CrAu5 (P4/mmm)

This crystal was built from CrNi5 (P4/mmm) by replacing Ni by Au.

Our DFT code relaxed the cell in r2SCAN, with our DFT code's soft PAW datasets, plane waves to 500 eV, Gaussian smearing of 0.1 eV. That geometry also served for PBEsol+SOC (VASP). A copy was also relaxed with PBEsol (our DFT code) and the machine-learned potential MACE-MPA-0.

Computing times, on virtual CPUs of a shared Intel Xeon server
Method | k-points | One run
r2SCAN (our DFT code) | 13×13×3 | 2.6 min on 1 CPU
PBEsol (our DFT code) | 13×13×3 | 68 s on 1 CPU
PBEsol+SOC (VASP) | 13×13×3 | not given
r2SCAN+rVV10 (our DFT code) | 13×13×3 | 2 min on 2 CPUs
MS-B86bl (VASP) | 13×13×3 | not given
MACE-MPA-0 | n/a | under 1 s on 1 CPU
PBEsol+DMFT (w2dynamics) | 14×14×4 | not given
One run is the wall time to compute the 6-atom cell from scratch, at fixed geometry with those k-points, plus any analysis of its bands, orbitals and charges, which differs between methods. DMFT's k-points and times are for primitive cells, which can have fewer atoms, and one run covers its bands and all the iterations of its loop.

r2SCAN tends to overstate a metal's moments. The density of states is a broadened average over interpolated bands, and can be 20% or more from the value at the Fermi level itself. Bulk CrAu5 was computed with parallel spins. At its relaxed geometry under PBEsol, the lower of two antiparallel starts ends about 400 meV per magnetic atom lower, so the moment, gap and stability given are not the ground state's.

The crystal is tetragonal, P4/mmm (No. 123), with a = 2.944 Å, c = 11.944 Å. Its sites are Cr 1a (0, 0, 0); Au 1d (1/2, 1/2, 1/2), 2g (0, 0, 0.3298), 2h (1/2, 1/2, 0.1552).

At 0 K, r2SCAN finds no imaginary vibration at the zone centre.

Property | r2SCAN | PBEsol | PBEsol+SOC | MACE-MPA-0
Formation energy (eV/atom) | 0.003 | 0.104 | n/a | 0.077
Spin moment per atom (μB) | 0.68 | 0.59 | 0.62 | n/a
Volume per atom (Å³) | 17.26 | 16.60 | n/a | 17.79
Bulk modulus (GPa) | n/a | 159 | n/a | 127
Density of states at E_F (states/eV per atom) | 0.44 | 0.64 | 0.65 | n/a
Shear modulus (GPa) | n/a | 31 | n/a | 22
Debye temperature from elasticity (K) | n/a | 176 | n/a | 150
Highest phonon at Γ (cm⁻¹) | 210 | 221 | n/a | 201

It has no band gap in r2SCAN. The hybrid HSE06 in our DFT code has no result, as it relaxes the parent to another structure. The hybrid HISS in our DFT code has no result, as its relaxation didn't settle in 14 steps. Dynamical mean-field theory (PBEsol+DMFT in w2dynamics; U = 4.5 eV and J = 0.7 eV on Cr d) describes the paramagnet at 600 K. Such results depend on U and J. The paramagnet is a metal whose carriers scatter off the localised d electrons of Cr, so no mass enhancement is given. It has unscreened d moments of up to 4.4 μB.